In4TeSe2S (R3m)

The starting structure is that of InSe (R3m), with 1/4 of the Se replaced by Te and 1/4 of the Se replaced by S in one ordered arrangement.

Structure relaxed by PBE+D3(BJ) in the program VASP. Also run on that structure: r2SCAN (VASP). Relaxed separately: the machine-learned potential PET-MAD-S 1.6+D3(BJ).

Computing times, on virtual CPUs of a shared server
Method | k-points | One run
PBE+D3(BJ) (VASP) | 7×7×7 | 4.7 min on 1 CPU
r2SCAN (VASP) | 7×7×7 | 6.2 min on 4 CPUs
PET-MAD-S 1.6+D3(BJ) | n/a | under 1 s on 1 CPU
One run is the wall time to compute the 8-atom cell from scratch, at fixed geometry with those k-points, plus any analysis of its bands, orbitals and charges, which differs between methods.

Spin-orbit coupling is left out of the properties listed below, though the crystal holds Te. The formation energy's elemental references include the S8 molecule.

data_In4TeSe2S
_symmetry_space_group_name_H-M 'R3m'
_symmetry_Int_Tables_number 160
_cell_length_a 4.078
_cell_length_b 4.078
_cell_length_c 49.867
_cell_angle_alpha 90
_cell_angle_beta 90
_cell_angle_gamma 120
loop_
_atom_site_label
_atom_site_fract_x
_atom_site_fract_y
_atom_site_fract_z
S1 0 0 0.3073
Se1 0 0 0.8103
Se2 0 0 0.917
In1 0 0 0.0513
In2 0 0 0.9954
In3 0 0 0.5586
In4 0 0 0.5025
Te1 0 0 0.4153

Property | Method and value
Band gap (eV) | PBE+D3(BJ) gives 0.17, r2SCAN gives 0.56
Formation energy (eV/atom) | PBE+D3(BJ) gives −0.430, PET-MAD-S 1.6+D3(BJ) gives −0.617
Volume per atom (Å³) | PBE+D3(BJ) gives 29.92, PET-MAD-S 1.6+D3(BJ) gives 29.87
Bulk modulus (GPa) | PET-MAD-S 1.6+D3(BJ) gives 29
Harmonic-mean electron mass (m_e) | r2SCAN gives 0.094

The PBE+D3(BJ) gap is so narrow that the bands may be crossed or inverted.

At 0 K, PBE+D3(BJ) finds no imaginary vibration at the zone centre.